Relaxed structures from a DFT study of Sb on Si's site in RuSi (P213)

They can include metastable forms and reference structures, such as a clean host or a free molecule. Learned potentials proposed many of the starting structures, and made any amorphous part.

A periodic cell (Ru36SbSi35, charge +1), relaxed in r2SCAN:
72
Lattice="0 -4.7051 -9.4102 -9.4102 0 4.7051 -4.7051 9.4102 0" pbc="T T T"
Ru -5.292 2.875 -7.617
Si -2.788 -2.759 -7.472
Si -5.11 -4.309 -6.644
Si -5.115 0.412 -6.646
Si -5.172 5.059 -6.648
Ru -7.605 -0.563 -6.478
Ru -2.912 -0.551 -6.49
Ru -7.615 4.148 -6.489
Ru -6.49 -2.934 -5.301
Ru -1.788 -2.911 -5.273
Ru -11.193 1.782 -5.264
Ru -6.489 1.803 -5.265
Si -9.053 -1.94 -5.168
Si -4.284 -1.944 -5.129
Si -8.99 2.762 -5.106
Si -4.3 2.772 -5.111
Si -11.352 -0.411 -4.306
Si -6.599 -0.365 -4.299
Si -1.939 -0.406 -4.289
Si -11.349 4.237 -4.344
Si -6.645 4.3 -4.287
Ru -8.931 -4.229 -4.235
Ru -4.145 5.282 -4.158
Ru -8.835 0.559 -4.139
Ru -4.128 0.582 -4.144
Ru -8.847 5.267 -4.136
Ru -10.012 -1.801 -2.924
Ru -5.195 -1.758 -2.92
Ru -9.975 2.908 -2.908
Ru -5.269 2.912 -2.913
Ru -5.279 7.609 -2.91
Sb -7.497 -2.785 -2.787
Si -12.176 1.924 -2.768
Si -7.471 1.95 -2.762
Si -2.769 1.96 -2.779
Si -7.472 6.652 -2.768
Si -5.116 5.117 -1.95
Si -9.836 0.413 -1.943
Si -5.101 0.44 -1.928
Si -9.781 5.097 -1.901
Ru -2.907 -0.548 -1.786
Ru -12.33 4.113 -1.792
Ru -7.604 4.143 -1.787
Ru -2.911 4.159 -1.798
Ru -7.613 -0.484 -1.743
Ru -11.193 1.789 -0.56
Ru -1.823 1.796 -0.583
Ru -6.492 6.485 -0.568
Ru -6.489 1.804 -0.548
Ru -11.152 6.483 -0.489
Si -9.014 -1.894 -0.37
Si -8.993 2.772 -0.405
Si -4.287 2.774 -0.41
Si -8.965 7.475 -0.39
Si -4.302 7.459 -0.421
Si -6.63 -0.394 0.446
Si -11.356 4.279 0.417
Si -6.628 4.292 0.413
Si -6.65 8.992 0.408
Ru -8.85 0.576 0.575
Ru -4.144 0.56 0.565
Ru -8.821 5.26 0.575
Ru -4.137 5.265 0.555
Ru -9.973 2.912 1.792
Ru -5.263 2.91 1.793
Ru -9.955 7.604 1.807
Si -7.471 1.951 1.927
Si -12.166 6.631 1.939
Si -7.48 6.643 1.949
Si -9.839 0.397 2.764
Si -9.814 5.113 2.773
Ru -12.317 8.825 2.888

A periodic cell (Ru36SbSi35, charge -1), relaxed in r2SCAN:
72
Lattice="0 -4.7051 -9.4102 -9.4102 0 4.7051 -4.7051 9.4102 0" pbc="T T T"
Ru -5.296 2.871 -7.641
Si -2.796 -2.767 -7.483
Si -5.171 5.06 -6.662
Si -5.113 -4.324 -6.648
Si -5.121 0.409 -6.646
Ru -7.593 -0.578 -6.493
Ru -2.914 -0.556 -6.493
Ru -7.617 4.14 -6.506
Ru -6.478 -2.95 -5.306
Ru -1.795 -2.913 -5.286
Ru -11.198 1.78 -5.27
Ru -6.494 1.803 -5.262
Si -9.064 -1.938 -5.183
Si -4.273 -1.967 -5.138
Si -8.989 2.765 -5.106
Si -4.307 2.776 -5.119
Si -11.36 -0.41 -4.313
Si -6.611 -0.366 -4.3
Si -1.945 -0.408 -4.294
Si -11.358 4.23 -4.341
Si -6.638 4.292 -4.303
Ru -8.936 -4.214 -4.249
Ru -8.86 0.553 -4.163
Ru -4.131 0.589 -4.156
Ru -4.182 5.279 -4.157
Ru -8.843 5.235 -4.132
Ru -10.023 -1.805 -2.94
Ru -5.176 -1.756 -2.949
Ru -9.975 2.9 -2.91
Ru -5.278 2.898 -2.913
Ru -5.293 7.612 -2.912
Sb -7.484 -2.783 -2.785
Si -12.185 1.93 -2.77
Si -7.479 1.926 -2.766
Si -2.777 1.957 -2.783
Si -7.493 6.659 -2.779
Si -9.847 0.412 -1.961
Si -5.133 5.104 -1.955
Si -5.114 0.434 -1.943
Si -9.781 5.091 -1.897
Ru -7.643 -0.474 -1.763
Ru -2.914 -0.544 -1.785
Ru -12.332 4.114 -1.797
Ru -7.61 4.121 -1.786
Ru -2.928 4.165 -1.806
Ru -11.194 1.777 -0.569
Ru -1.845 1.796 -0.586
Ru -6.505 6.467 -0.583
Ru -6.491 1.793 -0.543
Ru -11.148 6.476 -0.473
Si -9.019 -1.887 -0.365
Si -9.001 2.761 -0.398
Si -4.287 2.76 -0.419
Si -8.968 7.463 -0.404
Si -4.317 7.451 -0.437
Si -6.645 -0.42 0.426
Si -11.378 4.281 0.42
Si -6.631 4.272 0.409
Si -6.659 8.991 0.407
Ru -4.157 0.545 0.561
Ru -8.852 0.568 0.597
Ru -8.82 5.253 0.571
Ru -4.139 5.263 0.558
Ru -9.988 2.927 1.791
Ru -5.247 2.9 1.786
Ru -9.952 7.596 1.804
Si -7.457 1.938 1.925
Si -12.16 6.609 1.925
Si -7.475 6.629 1.946
Si -9.835 0.397 2.777
Si -9.801 5.114 2.778
Ru -12.314 8.804 2.886

A periodic cell (Ru36SbSi35, atomic moments summing to 1 μB), relaxed in r2SCAN:
72
Lattice="0 -4.7051 -9.4102 -9.4102 0 4.7051 -4.7051 9.4102 0" pbc="T T T"
Ru -5.288 2.88 -7.624
Si -2.786 -2.758 -7.473
Si -5.107 -4.31 -6.642
Si -5.114 0.416 -6.641
Si -5.167 5.066 -6.649
Ru -7.594 -0.563 -6.48
Ru -2.909 -0.547 -6.487
Ru -7.612 4.149 -6.494
Ru -6.483 -2.936 -5.301
Ru -1.79 -2.907 -5.273
Ru -11.193 1.789 -5.263
Ru -6.486 1.808 -5.26
Si -9.053 -1.934 -5.171
Si -4.275 -1.951 -5.13
Si -8.989 2.772 -5.104
Si -4.299 2.78 -5.109
Si -11.352 -0.404 -4.306
Si -6.601 -0.358 -4.293
Si -1.938 -0.401 -4.287
Si -11.346 4.241 -4.341
Si -6.641 4.3 -4.29
Ru -8.925 -4.216 -4.234
Ru -8.843 0.565 -4.15
Ru -4.16 5.287 -4.156
Ru -4.126 0.592 -4.145
Ru -8.844 5.254 -4.13
Ru -10.013 -1.795 -2.928
Ru -5.18 -1.75 -2.931
Ru -9.973 2.909 -2.904
Ru -5.272 2.912 -2.91
Ru -5.281 7.615 -2.908
Sb -7.487 -2.774 -2.782
Si -12.178 1.933 -2.764
Si -7.472 1.941 -2.756
Si -2.769 1.965 -2.777
Si -7.478 6.659 -2.771
Si -9.839 0.421 -1.95
Si -5.12 5.117 -1.951
Si -5.104 0.443 -1.93
Si -9.779 5.099 -1.895
Ru -7.626 -0.47 -1.75
Ru -2.905 -0.54 -1.782
Ru -12.328 4.118 -1.789
Ru -7.604 4.138 -1.785
Ru -2.916 4.168 -1.798
Ru -11.189 1.79 -0.559
Ru -1.828 1.801 -0.581
Ru -6.492 6.483 -0.572
Ru -6.485 1.806 -0.539
Ru -11.146 6.481 -0.476
Si -9.014 -1.884 -0.367
Si -8.993 2.775 -0.396
Si -4.282 2.775 -0.409
Si -8.964 7.475 -0.395
Si -4.303 7.464 -0.423
Si -6.636 -0.399 0.441
Si -11.363 4.285 0.424
Si -6.624 4.288 0.413
Si -6.65 8.996 0.411
Ru -8.85 0.58 0.59
Ru -4.145 0.56 0.566
Ru -8.813 5.263 0.577
Ru -4.135 5.269 0.56
Ru -9.976 2.928 1.796
Ru -5.251 2.912 1.796
Ru -9.951 7.608 1.807
Si -7.462 1.953 1.929
Si -12.161 6.627 1.935
Si -7.472 6.643 1.951
Si -9.835 0.401 2.774
Si -9.802 5.122 2.78
Ru -12.313 8.822 2.89

A periodic cell (Ru80SbSi79, atomic moments summing to 1 μB), relaxed in r2SCAN:
160
Lattice="4.7051 9.4102 9.4102 9.4102 -4.7051 9.4102 4.7051 9.4102 -9.4102" pbc="T T T"
Ru 6.472 8.802 -6.5
Si 5.102 7.458 -5.117
Si 7.451 8.98 -4.283
Si 7.471 13.712 -4.267
Ru 5.266 5.262 -4.143
Ru 5.243 9.979 -4.147
Ru 4.136 7.616 -2.924
Ru 8.846 7.622 -2.927
Ru 8.861 12.325 -2.906
Si 6.64 6.643 -2.772
Si 6.647 11.338 -2.772
Si 4.291 5.12 -1.943
Si 8.989 5.117 -1.945
Si 8.999 9.819 -1.94
Si 8.997 14.526 -1.943
Ru 6.487 4.142 -1.79
Ru 6.49 8.849 -1.8
Ru 11.199 8.844 -1.792
Ru 2.915 1.765 -0.609
Ru 7.625 6.501 -0.577
Ru 12.292 6.489 -0.593
Ru 7.618 11.193 -0.567
Si 5.129 2.746 -0.437
Si 5.118 7.485 -0.421
Si 9.821 7.469 -0.423
Si 9.822 12.173 -0.422
Si 2.807 4.345 0.404
Si 7.471 4.299 0.407
Si 12.157 4.274 0.399
Si 7.469 8.993 0.405
Si 12.166 9.006 0.399
Si 7.464 13.693 0.41
Ru 0.475 0.472 0.477
Ru 5.28 5.301 0.559
Ru 9.964 5.259 0.561
Ru 5.267 9.969 0.559
Ru 9.97 9.973 0.561
Ru 9.971 14.667 0.555
Ru 8.843 2.912 1.779
Ru 4.233 2.959 1.754
Ru 4.133 7.628 1.786
Ru 8.846 7.621 1.781
Ru 13.509 7.619 1.766
Ru 8.842 12.323 1.782
Ru 8.817 16.994 1.783
Sb 1.928 1.923 1.92
Si 6.642 1.943 1.927
Si 11.325 6.642 1.932
Si 6.649 6.653 1.933
Si 6.641 11.344 1.932
Si 11.343 11.349 1.932
Si 11.346 16.029 1.932
Si 13.68 9.833 2.749
Si 4.337 0.398 2.806
Si 4.303 5.144 2.765
Si 8.99 5.114 2.762
Si 13.644 5.061 2.761
Si 8.992 9.821 2.761
Si 8.99 14.521 2.761
Ru 11.191 4.136 2.913
Ru 6.508 4.156 2.913
Ru 6.491 8.846 2.911
Ru 11.191 8.85 2.913
Ru 11.193 13.548 2.91
Ru 7.626 1.789 4.131
Ru 12.318 1.781 4.139
Ru 7.623 6.498 4.137
Ru 12.322 6.503 4.13
Ru 7.617 11.196 4.135
Ru 12.321 11.199 4.136
Ru 12.322 15.896 4.139
Ru 2.964 1.765 4.228
Si 5.148 2.769 4.298
Si 9.823 2.76 4.287
Si 5.119 7.471 4.286
Si 9.823 7.469 4.284
Si 14.511 7.513 4.334
Si 9.819 12.173 4.283
Si 14.52 12.177 4.291
Si 7.482 -0.415 5.117
Si 7.476 4.296 5.115
Si 12.177 4.297 5.116
Si 7.47 8.993 5.111
Si 12.171 8.999 5.118
Si 7.468 13.698 5.115
Si 12.169 13.697 5.115
Ru 5.297 0.559 5.281
Ru 9.971 0.556 5.272
Ru 5.268 5.264 5.265
Ru 9.975 5.264 5.263
Ru 5.263 9.968 5.261
Ru 9.972 9.972 5.265
Ru 14.668 9.984 5.296
Ru 14.672 14.674 5.265
Ru 8.846 -1.795 6.488
Ru 8.848 2.915 6.487
Ru 4.135 7.615 6.485
Ru 8.849 7.614 6.484
Ru 13.541 7.623 6.502
Ru 8.846 12.325 6.484
Ru 13.539 12.329 6.491
Si 6.634 -2.764 6.624
Si 6.653 1.941 6.641
Si 11.346 1.939 6.637
Si 6.649 6.627 6.63
Si 11.343 6.639 6.641
Si 6.642 11.345 6.62
Si 11.345 11.347 6.639
Si 16.049 11.348 6.643
Si 9.002 0.41 7.473
Si 8.998 5.116 7.464
Si 13.695 5.116 7.464
Si 9.002 9.806 7.458
Si 13.694 9.821 7.481
Ru 11.209 -0.572 7.622
Ru 6.497 4.143 7.617
Ru 11.194 4.142 7.616
Ru 6.492 8.817 7.586
Ru 11.194 8.84 7.616
Ru 15.9 8.834 7.621
Ru 15.891 13.542 7.614
Ru 7.619 1.791 8.838
Ru 12.326 1.805 8.837
Ru 7.622 6.488 8.841
Ru 12.321 6.489 8.845
Ru 12.315 11.195 8.845
Ru 17.021 11.185 8.837
Si 9.766 -1.945 8.937
Si 9.821 2.765 8.99
Si 5.104 7.452 8.977
Si 9.824 7.468 8.999
Si 14.523 7.464 8.991
Si 14.517 12.169 8.986
Si 7.47 4.285 9.817
Si 12.171 4.291 9.819
Si 7.466 8.938 9.767
Si 12.169 8.99 9.821
Ru 9.975 0.56 9.955
Ru 9.968 5.264 9.973
Ru 9.967 9.949 9.982
Ru 14.67 9.965 9.97
Ru 8.842 2.913 11.193
Ru 8.839 7.618 11.205
Ru 13.55 7.615 11.193
Si 11.34 1.938 11.348
Si 11.348 6.634 11.344
Si 16.035 11.337 11.348
Si 8.991 5.113 12.173
Si 13.698 5.117 12.171
Si 13.699 9.816 12.173
Ru 11.191 4.138 12.322
Ru 11.211 8.835 12.327
Ru 15.899 8.84 12.323
Ru 11.171 -0.477 12.367
Ru 12.323 6.488 13.547
Ru 12.323 1.8 13.56
Si 9.822 7.467 13.698
Si 14.524 7.466 13.692
Si 12.168 4.286 14.524
Si 13.686 5.103 16.865

A periodic cell (Ru80SbSi79, charge +1), relaxed in r2SCAN:
160
Lattice="4.7051 9.4102 9.4102 9.4102 -4.7051 9.4102 4.7051 9.4102 -9.4102" pbc="T T T"
Ru 6.47 8.805 -6.5
Si 5.102 7.457 -5.116
Si 7.459 8.979 -4.29
Si 7.476 13.72 -4.257
Ru 5.265 9.985 -4.151
Ru 5.264 5.265 -4.145
Ru 4.137 7.625 -2.922
Ru 8.845 7.62 -2.922
Ru 8.859 12.322 -2.903
Si 6.641 6.642 -2.771
Si 6.647 11.342 -2.759
Si 4.291 5.119 -1.945
Si 8.988 5.115 -1.945
Si 8.997 9.819 -1.938
Si 8.998 14.525 -1.94
Ru 6.488 4.142 -1.79
Ru 6.491 8.847 -1.799
Ru 11.198 8.844 -1.793
Ru 2.911 1.764 -0.604
Ru 7.62 6.497 -0.573
Ru 12.288 6.489 -0.595
Ru 7.619 11.192 -0.563
Si 5.121 2.754 -0.432
Si 5.118 7.482 -0.417
Si 9.82 7.466 -0.42
Si 9.822 12.173 -0.415
Si 2.807 4.339 0.395
Si 7.473 4.294 0.408
Si 12.156 4.271 0.398
Si 7.468 8.992 0.407
Si 12.164 9.002 0.401
Si 7.463 13.691 0.413
Ru 0.469 0.469 0.47
Ru 5.278 5.288 0.558
Ru 9.962 5.259 0.56
Ru 5.266 9.97 0.559
Ru 9.971 9.973 0.56
Ru 9.971 14.667 0.553
Ru 8.845 2.909 1.782
Ru 4.209 2.958 1.78
Ru 4.135 7.624 1.788
Ru 8.845 7.619 1.783
Ru 13.512 7.615 1.766
Ru 8.842 12.321 1.787
Ru 8.814 16.99 1.787
Sb 1.908 1.908 1.909
Si 6.65 1.94 1.935
Si 6.649 6.65 1.936
Si 11.323 6.641 1.933
Si 6.641 11.343 1.936
Si 11.345 11.347 1.936
Si 11.345 16.027 1.935
Si 4.336 0.392 2.807
Si 8.99 5.113 2.762
Si 13.638 5.055 2.757
Si 4.312 5.151 2.772
Si 8.992 9.82 2.761
Si 13.683 9.826 2.756
Si 8.989 14.52 2.761
Ru 11.191 4.136 2.912
Ru 6.508 4.152 2.913
Ru 6.492 8.844 2.911
Ru 11.193 8.847 2.914
Ru 11.193 13.546 2.912
Ru 7.626 1.787 4.137
Ru 12.317 1.78 4.144
Ru 7.623 6.493 4.139
Ru 12.325 6.497 4.131
Ru 7.618 11.193 4.138
Ru 12.321 11.196 4.139
Ru 12.322 15.896 4.14
Ru 2.958 1.78 4.207
Si 5.153 2.772 4.311
Si 9.824 2.758 4.29
Si 5.12 7.472 4.29
Si 9.822 7.468 4.286
Si 14.506 7.512 4.337
Si 9.819 12.171 4.287
Si 14.52 12.178 4.293
Si 7.478 -0.416 5.117
Si 7.478 4.292 5.119
Si 12.173 4.294 5.116
Si 7.468 8.99 5.113
Si 12.169 8.998 5.121
Si 7.468 13.694 5.115
Si 12.169 13.696 5.115
Ru 5.285 0.56 5.275
Ru 9.971 0.556 5.27
Ru 5.268 5.264 5.264
Ru 9.975 5.265 5.262
Ru 5.26 9.969 5.259
Ru 9.971 9.971 5.265
Ru 14.67 9.982 5.284
Ru 14.671 14.673 5.263
Ru 8.845 -1.797 6.488
Ru 8.85 2.912 6.491
Ru 4.134 7.613 6.487
Ru 8.85 7.612 6.488
Ru 13.537 7.619 6.507
Ru 8.846 12.323 6.487
Ru 13.538 12.324 6.493
Si 6.633 -2.764 6.624
Si 6.653 1.936 6.645
Si 11.346 1.941 6.636
Si 6.651 6.623 6.633
Si 11.34 6.64 6.647
Si 6.642 11.343 6.619
Si 11.343 11.347 6.642
Si 16.048 11.347 6.647
Si 8.999 0.409 7.471
Si 8.997 5.114 7.466
Si 13.699 5.12 7.466
Si 9 9.806 7.459
Si 13.695 9.82 7.48
Ru 11.203 -0.574 7.623
Ru 6.497 4.136 7.618
Ru 11.196 4.142 7.618
Ru 6.494 8.813 7.583
Ru 11.192 8.842 7.626
Ru 15.899 8.835 7.622
Ru 15.889 13.542 7.614
Ru 7.625 1.786 8.844
Ru 12.327 1.802 8.835
Ru 7.619 6.484 8.843
Ru 12.32 6.49 8.848
Ru 12.314 11.195 8.847
Ru 17.021 11.183 8.841
Si 9.762 -1.949 8.934
Si 9.826 2.763 8.996
Si 5.102 7.451 8.979
Si 9.821 7.466 9
Si 14.523 7.466 8.998
Si 14.518 12.166 8.989
Si 7.47 4.283 9.82
Si 12.172 4.292 9.822
Si 7.462 8.932 9.764
Si 12.169 8.993 9.827
Ru 9.983 0.558 9.971
Ru 9.968 5.267 9.972
Ru 9.965 9.97 9.984
Ru 14.669 9.965 9.969
Ru 8.843 2.91 11.196
Ru 8.836 7.619 11.203
Ru 13.549 7.613 11.197
Si 11.349 6.633 11.347
Si 11.345 1.945 11.351
Si 16.033 11.334 11.352
Si 8.989 5.111 12.174
Si 13.7 5.116 12.172
Si 13.7 9.815 12.174
Ru 11.191 4.14 12.323
Ru 11.211 8.834 12.327
Ru 15.899 8.84 12.325
Ru 11.19 -0.5 12.368
Ru 12.323 6.485 13.549
Ru 12.322 1.798 13.561
Si 9.822 7.464 13.7
Si 14.524 7.465 13.694
Si 12.167 4.285 14.525
Si 13.684 5.101 16.864

A periodic cell (Ru36SbSi35, charge +1), relaxed in HSE06:
72
Lattice="0 -4.7051 -9.4102 -9.4102 0 4.7051 -4.7051 9.4102 0" pbc="T T T"
Ru -5.299 2.898 -7.631
Si -2.783 -2.754 -7.469
Si -5.103 -4.311 -6.646
Si -5.111 0.413 -6.649
Si -5.177 5.059 -6.646
Ru -7.616 -0.577 -6.474
Ru -2.923 -0.565 -6.482
Ru -7.627 4.136 -6.474
Ru -6.483 -2.956 -5.306
Ru -1.783 -2.919 -5.284
Ru -11.178 1.772 -5.275
Ru -6.483 1.79 -5.275
Si -9.052 -1.943 -5.172
Si -4.29 -1.947 -5.126
Si -8.99 2.759 -5.101
Si -4.306 2.765 -5.105
Si -11.358 -0.406 -4.312
Si -6.606 -0.363 -4.311
Si -1.944 -0.401 -4.296
Si -11.352 4.232 -4.349
Si -6.648 4.306 -4.288
Ru -8.929 -4.224 -4.224
Ru -8.825 0.571 -4.121
Ru -4.121 0.589 -4.128
Ru -8.836 5.282 -4.122
Ru -4.129 5.287 -4.141
Ru -10.011 -1.785 -2.945
Ru -5.219 -1.746 -2.929
Ru -9.985 2.921 -2.918
Ru -5.278 2.93 -2.921
Ru -5.286 7.628 -2.922
Sb -7.502 -2.793 -2.796
Si -12.173 1.928 -2.763
Si -7.465 1.951 -2.754
Si -2.764 1.962 -2.776
Si -7.468 6.658 -2.763
Si -9.832 0.412 -1.942
Si -5.095 0.44 -1.926
Si -9.774 5.09 -1.903
Si -5.114 5.117 -1.949
Ru -2.917 -0.56 -1.778
Ru -12.354 4.106 -1.786
Ru -7.617 4.129 -1.776
Ru -2.924 4.143 -1.788
Ru -7.626 -0.514 -1.736
Ru -11.183 1.784 -0.572
Ru -6.48 1.792 -0.558
Ru -1.804 1.789 -0.593
Ru -6.483 6.479 -0.579
Ru -11.143 6.476 -0.514
Si -9.022 -1.902 -0.364
Si -8.994 2.767 -0.399
Si -4.291 2.768 -0.405
Si -8.965 7.473 -0.388
Si -4.305 7.453 -0.42
Si -6.632 -0.391 0.443
Si -11.358 4.281 0.411
Si -6.632 4.295 0.407
Si -6.655 8.996 0.401
Ru -8.837 0.583 0.588
Ru -4.131 0.57 0.58
Ru -8.813 5.274 0.586
Ru -4.127 5.276 0.569
Ru -9.98 2.928 1.783
Ru -5.272 2.926 1.785
Ru -9.962 7.617 1.794
Si -7.464 1.952 1.931
Si -12.159 6.633 1.942
Si -7.473 6.649 1.952
Si -9.832 0.397 2.76
Si -9.806 5.112 2.77
Ru -12.326 8.81 2.902

A periodic cell (Ru36SbSi35, net moment 1 μB), relaxed in HSE06:
72
Lattice="0 -4.7051 -9.4102 -9.4102 0 4.7051 -4.7051 9.4102 0" pbc="T T T"
Ru -5.295 2.904 -7.631
Si -2.781 -2.751 -7.47
Si -5.101 -4.311 -6.646
Si -5.109 0.415 -6.643
Si -5.168 5.068 -6.642
Ru -7.606 -0.572 -6.47
Ru -2.922 -0.56 -6.482
Ru -7.62 4.138 -6.482
Ru -6.479 -2.954 -5.31
Ru -1.782 -2.912 -5.285
Ru -11.184 1.777 -5.278
Ru -6.481 1.795 -5.277
Si -9.047 -1.935 -5.167
Si -4.278 -1.958 -5.13
Si -8.992 2.768 -5.105
Si -4.305 2.776 -5.103
Si -11.354 -0.398 -4.311
Si -6.601 -0.355 -4.293
Si -1.943 -0.395 -4.294
Si -11.345 4.24 -4.347
Si -6.643 4.304 -4.292
Ru -8.917 -4.21 -4.214
Ru -8.828 0.582 -4.148
Ru -4.114 0.607 -4.135
Ru -8.824 5.253 -4.124
Ru -4.155 5.289 -4.13
Ru -5.175 -1.734 -2.963
Ru -10.013 -1.781 -2.944
Ru -9.983 2.921 -2.918
Ru -5.283 2.925 -2.921
Ru -5.291 7.63 -2.918
Sb -7.469 -2.761 -2.771
Si -12.172 1.936 -2.761
Si -7.47 1.944 -2.751
Si -2.765 1.964 -2.771
Si -7.477 6.66 -2.768
Si -9.84 0.426 -1.954
Si -5.105 0.432 -1.936
Si -9.767 5.102 -1.9
Si -5.121 5.114 -1.948
Ru -2.914 -0.559 -1.772
Ru -12.348 4.11 -1.785
Ru -7.616 4.123 -1.772
Ru -2.928 4.148 -1.785
Ru -7.668 -0.467 -1.733
Ru -11.181 1.788 -0.571
Ru -6.474 1.795 -0.552
Ru -1.803 1.796 -0.588
Ru -6.481 6.479 -0.581
Ru -11.136 6.444 -0.479
Si -9.012 -1.893 -0.357
Si -8.994 2.77 -0.391
Si -4.288 2.767 -0.404
Si -8.976 7.464 -0.399
Si -4.306 7.458 -0.421
Si -6.646 -0.402 0.431
Si -11.368 4.283 0.421
Si -6.626 4.292 0.407
Si -6.655 9 0.404
Ru -8.845 0.591 0.609
Ru -4.13 0.57 0.578
Ru -8.795 5.269 0.59
Ru -4.125 5.28 0.573
Ru -9.984 2.938 1.791
Ru -5.265 2.928 1.787
Ru -9.964 7.626 1.793
Si -7.457 1.955 1.932
Si -12.157 6.629 1.936
Si -7.471 6.651 1.95
Si -9.832 0.398 2.772
Si -9.797 5.122 2.771
Ru -12.328 8.812 2.906

A periodic cell (Ru36SbSi35, charge -1), relaxed in HSE06:
72
Lattice="0 -4.7051 -9.4102 -9.4102 0 4.7051 -4.7051 9.4102 0" pbc="T T T"
Ru -5.3 2.893 -7.642
Si -2.785 -2.76 -7.481
Si -5.106 -4.324 -6.653
Si -5.171 5.061 -6.651
Si -5.115 0.403 -6.647
Ru -7.602 -0.585 -6.476
Ru -2.925 -0.564 -6.489
Ru -7.624 4.128 -6.499
Ru -6.477 -2.967 -5.317
Ru -1.792 -2.915 -5.294
Ru -11.194 1.768 -5.29
Ru -6.482 1.788 -5.283
Si -9.053 -1.942 -5.174
Si -4.27 -1.98 -5.144
Si -8.997 2.763 -5.113
Si -4.312 2.774 -5.112
Si -11.361 -0.405 -4.321
Si -6.605 -0.357 -4.289
Si -1.945 -0.399 -4.301
Si -11.351 4.232 -4.349
Si -6.643 4.295 -4.304
Ru -8.911 -4.205 -4.217
Ru -8.839 0.572 -4.176
Ru -4.116 0.609 -4.144
Ru -8.829 5.219 -4.129
Ru -4.187 5.278 -4.139
Ru -10.026 -1.785 -2.955
Ru -5.156 -1.749 -2.994
Ru -9.988 2.906 -2.923
Ru -5.299 2.908 -2.926
Ru -5.303 7.622 -2.924
Sb -7.467 -2.756 -2.766
Si -12.18 1.934 -2.768
Si -7.486 1.921 -2.752
Si -2.772 1.958 -2.775
Si -7.495 6.656 -2.782
Si -9.855 0.427 -1.974
Si -5.121 0.418 -1.953
Si -5.136 5.1 -1.957
Si -9.772 5.096 -1.902
Ru -2.922 -0.563 -1.776
Ru -7.703 -0.452 -1.75
Ru -12.351 4.102 -1.787
Ru -7.624 4.107 -1.775
Ru -2.942 4.142 -1.792
Ru -11.183 1.78 -0.577
Ru -6.48 1.781 -0.55
Ru -1.816 1.784 -0.595
Ru -6.488 6.466 -0.594
Ru -11.145 6.416 -0.459
Si -9.014 -1.896 -0.359
Si -8.999 2.76 -0.386
Si -4.294 2.753 -0.414
Si -8.986 7.446 -0.416
Si -4.316 7.453 -0.43
Si -6.665 -0.423 0.417
Si -11.386 4.271 0.425
Si -6.627 4.279 0.401
Si -6.656 8.99 0.397
Ru -8.85 0.582 0.622
Ru -4.135 0.561 0.57
Ru -8.789 5.259 0.587
Ru -4.131 5.273 0.568
Ru -9.993 2.94 1.789
Ru -5.263 2.915 1.78
Ru -9.968 7.618 1.783
Si -7.458 1.943 1.931
Si -12.16 6.611 1.919
Si -7.472 6.64 1.944
Si -9.836 0.389 2.777
Si -9.793 5.117 2.77
Ru -12.334 8.797 2.903

A periodic cell (Ru36SbSi35, charge +1), relaxed in DD-RSH-CAM:
72
Lattice="0 -4.7051 -9.4102 -9.4102 0 4.7051 -4.7051 9.4102 0" pbc="T T T"
Ru -5.296 2.888 -7.625
Si -2.786 -2.755 -7.47
Si -5.104 -4.311 -6.646
Si -5.112 0.413 -6.648
Si -5.176 5.059 -6.647
Ru -7.609 -0.571 -6.477
Ru -2.918 -0.558 -6.485
Ru -7.621 4.142 -6.479
Ru -6.485 -2.95 -5.306
Ru -1.786 -2.915 -5.278
Ru -11.184 1.776 -5.269
Ru -6.487 1.794 -5.27
Si -9.053 -1.941 -5.171
Si -4.288 -1.945 -5.128
Si -8.99 2.761 -5.103
Si -4.305 2.768 -5.106
Si -11.356 -0.408 -4.31
Si -6.604 -0.364 -4.307
Si -1.942 -0.403 -4.294
Si -11.351 4.232 -4.348
Si -6.646 4.303 -4.287
Ru -8.935 -4.231 -4.235
Ru -8.829 0.567 -4.129
Ru -4.123 0.586 -4.135
Ru -8.84 5.277 -4.128
Ru -4.135 5.285 -4.149
Ru -10.014 -1.791 -2.937
Ru -5.208 -1.752 -2.925
Ru -9.981 2.915 -2.914
Ru -5.275 2.922 -2.916
Ru -5.284 7.62 -2.917
Sb -7.502 -2.791 -2.794
Si -12.174 1.926 -2.764
Si -7.468 1.951 -2.756
Si -2.766 1.962 -2.777
Si -7.47 6.657 -2.764
Si -9.834 0.413 -1.942
Si -5.097 0.44 -1.927
Si -9.775 5.092 -1.902
Si -5.114 5.117 -1.95
Ru -2.911 -0.553 -1.782
Ru -12.344 4.107 -1.788
Ru -7.611 4.136 -1.781
Ru -2.918 4.151 -1.792
Ru -7.619 -0.497 -1.738
Ru -11.188 1.786 -0.566
Ru -6.484 1.797 -0.552
Ru -1.812 1.792 -0.588
Ru -6.488 6.481 -0.573
Ru -11.146 6.478 -0.5
Si -9.02 -1.898 -0.366
Si -8.994 2.77 -0.401
Si -4.29 2.772 -0.407
Si -8.965 7.475 -0.388
Si -4.305 7.456 -0.421
Si -6.631 -0.392 0.445
Si -11.357 4.279 0.413
Si -6.63 4.294 0.409
Si -6.654 8.993 0.404
Ru -8.842 0.58 0.582
Ru -4.135 0.567 0.573
Ru -8.815 5.269 0.581
Ru -4.13 5.272 0.562
Ru -9.978 2.921 1.788
Ru -5.268 2.919 1.788
Ru -9.958 7.611 1.8
Si -7.467 1.952 1.929
Si -12.162 6.632 1.942
Si -7.475 6.647 1.951
Si -9.834 0.397 2.759
Si -9.808 5.113 2.77
Ru -12.32 8.816 2.896
